Relaxed structures from a DFT study of InGaZnO4 (R3m) with Lu on 6.25% of the Zn sites (7.7×10²⁰ cm⁻³); crystal with Ga and Zn in separate layers, periodic array of neutral dopants, at the undoped r2SCAN lattice

They can include metastable forms, forms that only their symmetry keeps from distorting, and reference structures, such as a clean host or a free molecule. Many lattices were held, and may come from another functional.

A doped cell at another concentration (9 Ga, 9 In, 1 Lu, 36 O and 8 Zn atoms), relaxed in r2SCAN on the undoped crystal's lattice:
63
Lattice="-4.966 8.6013 0 9.932 0 0 4.966 -0.9557 -8.5883" pbc="T T T"
Lu 4.97 4.778 -8.561
O 4.97 0.963 -8.044
O 8.286 0.956 -8.025
O 11.586 0.956 -8.025
O 3.229 3.771 -8.031
O 6.71 3.772 -8.031
O 9.936 3.812 -8.028
O 1.668 6.682 -8.034
O 8.273 6.683 -8.034
O 4.97 6.786 -8.028
O 4.968 4.778 -6.214
Ga 4.969 0.957 -6.064
O 3.312 1.902 -6.08
O 6.627 1.903 -6.08
O 9.936 1.904 -6.085
Ga 9.935 3.812 -6.06
O 1.657 4.776 -6.06
O 8.282 4.776 -6.059
Ga 1.661 6.691 -6.063
Ga 8.279 6.691 -6.062
O 0.004 7.647 -6.088
O 3.314 7.646 -6.072
O 6.625 7.646 -6.072
Ga 8.283 0.953 -6.048
Ga 11.589 0.953 -6.048
Ga 3.287 3.798 -6.026
Ga 6.652 3.798 -6.025
Ga 4.97 6.724 -6.012
O 1.66 0.954 -4.099
O 4.971 0.97 -4.115
O 8.28 0.955 -4.099
O 0.004 3.806 -4.115
O 3.355 3.823 -4.11
O 6.585 3.824 -4.109
O -1.658 6.694 -4.117
O 1.666 6.693 -4.117
O 4.97 6.658 -4.094
In 1.675 4.768 -3.102
In 8.266 4.768 -3.102
In 0.004 7.663 -3.097
In 3.317 1.905 -3.028
In 6.623 1.905 -3.027
In 9.936 1.905 -3.026
In 4.97 4.774 -2.974
In 3.313 7.644 -3.03
In 6.627 7.645 -3.028
O 3.327 -0.015 -1.98
O 6.614 -0.016 -1.98
O 9.935 -0.01 -1.97
O 1.661 2.882 -1.988
O 4.97 2.855 -1.962
O 8.279 2.882 -1.988
O 0.004 5.731 -2.045
O 3.291 5.731 -1.976
O 6.649 5.732 -1.975
Zn 3.283 0.043 -0.023
Zn 6.658 0.043 -0.023
Zn 1.683 2.811 -0.029
Zn 8.256 2.81 -0.029
Zn 4.97 2.856 0.001
Zn 3.37 5.742 -0.021
Zn 6.572 5.741 -0.02
Zn -4.962 8.599 -0.005

A doped cell (16 Ga, 16 In, 1 Lu, 64 O and 15 Zn atoms), relaxed in r2SCAN on the undoped crystal's lattice:
112
Lattice="-6.6213 3.8228 8.5883 6.6213 3.8228 8.5883 0 7.6456 -8.5883" pbc="T T T"
O 0 7.652 -6.077
O 0 3.816 -4.124
O -1.661 6.693 -4.124
O 1.661 6.693 -4.124
O -3.307 9.561 -4.103
O 0 9.581 -4.118
O 3.307 9.561 -4.103
In 0 7.664 -3.107
O 0 5.734 -2.048
O -1.643 8.587 -1.987
O 1.643 8.587 -1.987
Lu 0 5.734 0.027
Zn -1.694 8.663 -0.027
Zn 1.694 8.663 -0.027
O 0 1.922 0.546
O -3.302 7.64 0.546
O 3.302 7.64 0.546
O -1.743 4.728 0.555
O 1.743 4.728 0.555
O 0 7.747 0.555
O -4.966 10.513 0.55
O -1.659 10.533 0.56
O 1.659 10.533 0.56
O 4.966 10.513 0.55
O 0 5.734 2.377
Ga 0 1.916 2.52
O -1.66 2.862 2.508
O 1.66 2.862 2.508
O -3.318 5.732 2.508
O 3.318 5.732 2.508
Ga -3.307 7.643 2.52
Ga 3.307 7.643 2.52
O -4.961 8.598 2.511
O -1.657 8.608 2.508
O 1.657 8.608 2.508
O 4.961 8.598 2.511
Ga -4.963 10.514 2.514
Ga -1.656 10.521 2.535
Ga 1.656 10.521 2.535
Ga 4.963 10.514 2.514
O -3.31 11.469 2.515
O 0 11.469 2.513
O 3.31 11.469 2.515
Ga -1.69 4.758 2.57
Ga 1.69 4.758 2.57
Ga 0 7.686 2.57
O -4.961 4.779 4.485
O -1.631 4.792 4.487
O 1.631 4.792 4.487
O 4.961 4.779 4.485
O -3.29 7.634 4.471
O 0 7.618 4.487
O 3.29 7.634 4.471
O -1.653 10.508 4.485
O 1.653 10.508 4.485
O 0 13.38 4.485
In -4.95 8.592 5.481
In 4.95 8.592 5.481
In -3.308 11.47 5.548
In 3.308 11.47 5.548
In -1.655 2.867 5.559
In 1.655 2.867 5.559
In -3.311 5.734 5.559
In 0 5.734 5.613
In 3.311 5.734 5.559
In -1.655 8.602 5.559
In 1.655 8.602 5.559
In 0 11.47 5.554
O -3.307 3.825 6.609
O 0 3.812 6.623
O 3.307 3.825 6.609
O -4.972 6.708 6.601
O -1.665 6.695 6.623
O 1.665 6.695 6.623
O 4.972 6.708 6.601
O -3.329 9.553 6.601
O 0 9.553 6.609
O 3.329 9.553 6.601
O -1.658 12.422 6.612
O 1.658 12.422 6.612
Zn -3.312 3.822 8.575
Zn 0 3.831 8.591
Zn 3.312 3.822 8.575
Zn -4.932 6.626 8.561
Zn 4.932 6.626 8.561
Zn -1.649 6.686 8.591
Zn 1.649 6.686 8.591
Zn -3.239 9.56 8.561
Zn 0 9.559 8.575
Zn 3.239 9.56 8.561
Zn -1.652 12.426 8.574
Zn 1.652 12.426 8.574
O -3.295 5.721 9.148
O 0 5.734 9.148
O 3.295 5.721 9.148
O -1.636 8.595 9.148
O 1.636 8.595 9.148
O 0 11.469 9.138
Ga -3.304 5.729 11.123
Ga 0 5.734 11.122
Ga 3.304 5.729 11.123
O -1.655 6.689 11.101
O 1.655 6.689 11.101
Ga -1.647 8.598 11.123
Ga 1.647 8.598 11.123
O 0 9.557 11.103
Ga 0 11.465 11.102
In -1.654 6.689 14.143
In 1.654 6.689 14.143
In 0 9.555 14.137
O 0 7.649 15.2
Zn 0 7.642 17.162
